Relaxed structures: CoZnO2

Biaxial strain was applied to CoZnO2 in the (001) plane. Positive strain is tensile. Indices refer to the conventional cell of the ordered crystal (Cm). On the cubic axes of the simpler crystal in which Co and Zn aren't told apart, (001) is of the type {111}. The atoms and the rest of the lattice relaxed, so that the only stress is the imposed one.

CoZnO2 (Cm), -0.75% biaxial strain in the (001) plane, spin-polarized, relaxed in PBEsol (VASP):
{"group": "Cm", "cell": {"a": 5.428, "b": 3.159, "c": 5.581, "beta": 108.6}, "sites": [["Co", "2a", 0.0045, 0, 0.9994], ["O", "2a", 0.3737, 0, 0.1229], ["O", "2a", 0.375, 0.5, 0.63], ["Zn", "2a", 0.4968, 0, 0.4977]]}

CoZnO2 (Cm), -1.5% biaxial strain in the (001) plane, spin-polarized, relaxed in PBEsol (VASP):
{"group": "Cm", "cell": {"a": 5.387, "b": 3.135, "c": 5.614, "beta": 108.4}, "sites": [["Co", "2a", 0.496, 0.5, 0.0023], ["O", "2a", 0.1244, 0, 0.3683], ["O", "2a", 0.1257, 0.5, 0.8754], ["Zn", "2a", 0.0039, 0.5, 0.504]]}

CoZnO2 (Cm), -2.25% biaxial strain in the (001) plane, spin-polarized, relaxed in PBEsol (VASP):
{"group": "Pm", "cell": {"a": 5.346, "b": 3.111, "c": 5.647, "beta": 108.17}, "sites": [["Co", "1a", 0.0036, 0, 0.9959], ["Co", "1b", 0.5038, 0.5, 0.996], ["O", "1a", 0.375, 0, 0.1263], ["O", "1a", 0.8759, 0, 0.6333], ["O", "1b", 0.376, 0.5, 0.6333], ["O", "1b", 0.8751, 0.5, 0.1265], ["Zn", "1a", 0.4952, 0, 0.4942], ["Zn", "1b", 0.9953, 0.5, 0.4944]]}

CoZnO2 (Cm), -2.25% biaxial strain in the (001) plane, other dimensions held, spin-polarized, relaxed in PBEsol (VASP):
{"group": "Cm", "cell": {"a": 5.346, "b": 3.111, "c": 5.539, "beta": 108.5}, "sites": [["Co", "2a", 0.4951, 0.5, 0.0016], ["O", "2a", 0.125, 0.5, 0.8757], ["O", "2a", 0.1253, 0, 0.3688], ["Zn", "2a", 0.0046, 0.5, 0.504]]}
